Cubic RePtNiGa from first principles

RePtNiGa was built from MnPtNiGa (F-43m; itself made from Ni2MnGa by substitution) by replacing Mn by Re.

Structure relaxed by PBE in the program VASP. Also run on that structure: r2SCAN (VASP) and PBEsol (GPAW). Relaxed separately: the machine-learned potential MACE-MPA-0.

Computing times, on virtual CPUs of a shared server
Method | k-points | One run
PBE (VASP) | 11×11×11 | not given
PBEsol (GPAW) | 11×11×11 | 3.7 min on 2 CPUs
r2SCAN (VASP) | 11×11×11 | not given
MACE-MPA-0 | n/a | under 1 s on 1 CPU
One run is the wall time to compute the 4-atom cell from scratch, at fixed geometry with those k-points, plus any analysis of its bands, orbitals and charges, which differs between methods.

A machine-learned potential finds that this structure, once disturbed, distorts and gains at least 345 meV per atom. The density of states is a broadened average over interpolated bands, and can be 20% or more from the value at the Fermi level itself. The Fermi velocity is from interpolated bands, which at times puts it 10 to 20% too low. Bulk RePtNiGa was computed with parallel spins. At its relaxed geometry under PBE, the lower of two antiparallel starts ends about 20 meV per magnetic atom lower, so the moment, gap and stability given are not the ground state's.

Property | PBE | MACE-MPA-0 | r2SCAN | PBEsol
Formation energy (eV/atom) | 0.176 | 0.131 | n/a | n/a
Spin moment per atom (μB) | 0.25 | n/a | 0.46 | 0.00
Volume per atom (Å³) | 14.33 | 14.30 | n/a | n/a
Density of states at E_F (states/eV per atom) | 1.13 | n/a | 0.78 | 1.22
Mean Fermi velocity (10⁵ m/s) | 2.4 | n/a | 2.9 | 2.5

It has no band gap in PBE.

At 0 K, MACE-MPA-0 finds it unstable against strain. In PBE it is unstable against its elements.

The crystal is cubic (F-43m). Its primitive cell in POSCAR format:
RePtNiGa
1.0
0 3.0602 3.0602
3.0602 0 3.0602
3.0602 3.0602 0
Re Ni Ga Pt
1 1 1 1
Direct
0.5 0.5 0.5
0.75 0.75 0.75
0 0 0
0.25 0.25 0.25